Relaxed structures: Pd4AuIn

Films of Pd4AuIn with (010) faces were cut to different thicknesses. Each has the bulk's composition, and bare surfaces. Indices refer to the conventional cell of the ordered crystal (C2/m). The in-plane lattice was held at the bulk's, and all atoms relaxed.

The (010) surface of Pd4AuIn (C2/m), 3.9 Å film, relaxed in r2SCAN:
12
Lattice="5.7706 -0.0003 0 -2.81 8.4637 0 0 0 14.9609" pbc="T T F"
Pd 4.33 1.441 6.51
Pd 1.441 1.457 6.498
Pd -1.37 7.023 6.51
Pd 1.52 7.006 6.498
Au -1.405 4.232 6.581
In 1.48 4.232 6.634
In 2.885 0 8.327
Au 0 0 8.38
Pd 0.035 2.791 8.451
Pd 2.925 2.774 8.463
Pd 0.036 5.689 8.463
Pd 2.925 5.673 8.451

The (010) surface of Pd4AuIn (C2/m), 3.9 Å film, relaxed in PBEsol:
12
Lattice="5.7014 0 0 -2.7759 8.4005 0 0 0 14.9609" pbc="T T F"
Pd 1.431 1.404 6.545
Au -1.388 4.2 6.525
In 1.463 4.2 6.539
Pd 1.494 6.997 6.545
Pd 4.282 1.408 6.553
Pd -1.356 6.992 6.553
Au 0 0 8.436
In 2.851 0 8.422
Pd 0.032 2.792 8.408
Pd 2.882 2.797 8.416
Pd 0.043 5.604 8.416
Pd 2.894 5.609 8.408

The (010) surface of Pd4AuIn (C2/m), 5.9 Å film, relaxed in r2SCAN:
18
Lattice="5.7706 -0.0003 0 -2.81 8.4637 0 0 0 16.9218" pbc="T T F"
Pd 1.438 1.432 6.505
Pd 4.301 1.383 6.519
In 1.48 4.232 6.546
Pd 1.523 7.032 6.505
Pd -1.34 7.08 6.519
Au -1.405 4.232 6.554
Au 0 0 8.461
In 2.885 0 8.461
Pd 0.026 2.774 8.461
Pd 2.899 2.806 8.461
Pd 0.062 5.657 8.461
Pd 2.934 5.69 8.461
Pd 1.438 1.432 10.417
Pd 4.301 1.383 10.403
Au -1.405 4.232 10.368
In 1.48 4.232 10.375
Pd 1.523 7.032 10.417
Pd -1.34 7.08 10.403

The (010) surface of Pd4AuIn (C2/m), 5.9 Å film, relaxed in PBEsol:
18
Lattice="5.7014 0 0 -2.7759 8.4005 0 0 0 16.9218" pbc="T T F"
Pd 1.422 1.406 6.521
Pd 4.261 1.387 6.532
In 1.463 4.2 6.518
Pd -1.335 7.014 6.532
Pd 1.503 6.994 6.521
Au -1.388 4.2 6.566
Au 0 0 8.461
In 2.851 0 8.461
Pd 0.027 2.752 8.461
Pd 2.86 2.79 8.461
Pd 0.066 5.61 8.461
Pd 2.898 5.649 8.461
Pd 1.422 1.406 10.401
Pd 4.261 1.387 10.39
Au -1.388 4.2 10.355
In 1.463 4.2 10.403
Pd -1.335 7.014 10.39
Pd 1.503 6.994 10.401

The (010) surface of Pd4AuIn (C2/m), 7.8 Å film, relaxed in r2SCAN:
24
Lattice="5.7706 -0.0003 0 -2.81 8.4637 0 0 0 18.8827" pbc="T T F"
Pd 1.443 1.426 6.518
Pd 4.321 1.401 6.539
Au -1.405 4.232 6.535
In 1.48 4.232 6.513
Pd 1.517 7.038 6.518
Pd -1.36 7.063 6.539
In 2.885 0 8.425
Pd 0.037 2.811 8.448
Pd 2.924 5.653 8.448
Au 0 0 8.463
Pd 2.899 2.829 8.458
Pd 0.062 5.634 8.458
Pd 1.467 1.402 10.425
Pd 4.329 1.421 10.435
Au -1.405 4.232 10.419
Pd -1.368 7.042 10.435
Pd 1.494 7.061 10.425
In 1.48 4.232 10.457
Au 0 0 12.348
Pd 0.045 2.831 12.343
Pd 2.916 5.633 12.343
In 2.885 0 12.37
Pd 2.922 2.806 12.364
Pd 0.038 5.657 12.364

The (010) surface of Pd4AuIn (C2/m), 7.8 Å film, relaxed in PBEsol:
24
Lattice="5.7014 0 0 -2.7759 8.4005 0 0 0 18.8827" pbc="T T F"
Pd 1.426 1.404 6.54
Au -1.388 4.2 6.546
In 1.463 4.2 6.498
Pd 1.5 6.997 6.54
Pd 4.278 1.396 6.553
Pd -1.352 7.005 6.553
In 2.851 0 8.443
Pd 0.032 2.783 8.448
Pd 2.893 5.617 8.448
Au 0 0 8.476
Pd 2.867 2.807 8.456
Pd 0.059 5.594 8.456
Pd 1.447 1.393 10.426
Pd 4.281 1.417 10.435
Au -1.388 4.2 10.407
In 1.463 4.2 10.439
Pd -1.356 6.983 10.435
Pd 1.479 7.007 10.426
Au 0 0 12.336
Pd 0.036 2.805 12.33
Pd 2.888 2.797 12.343
Pd 0.038 5.604 12.343
Pd 2.89 5.596 12.33
In 2.851 0 12.385
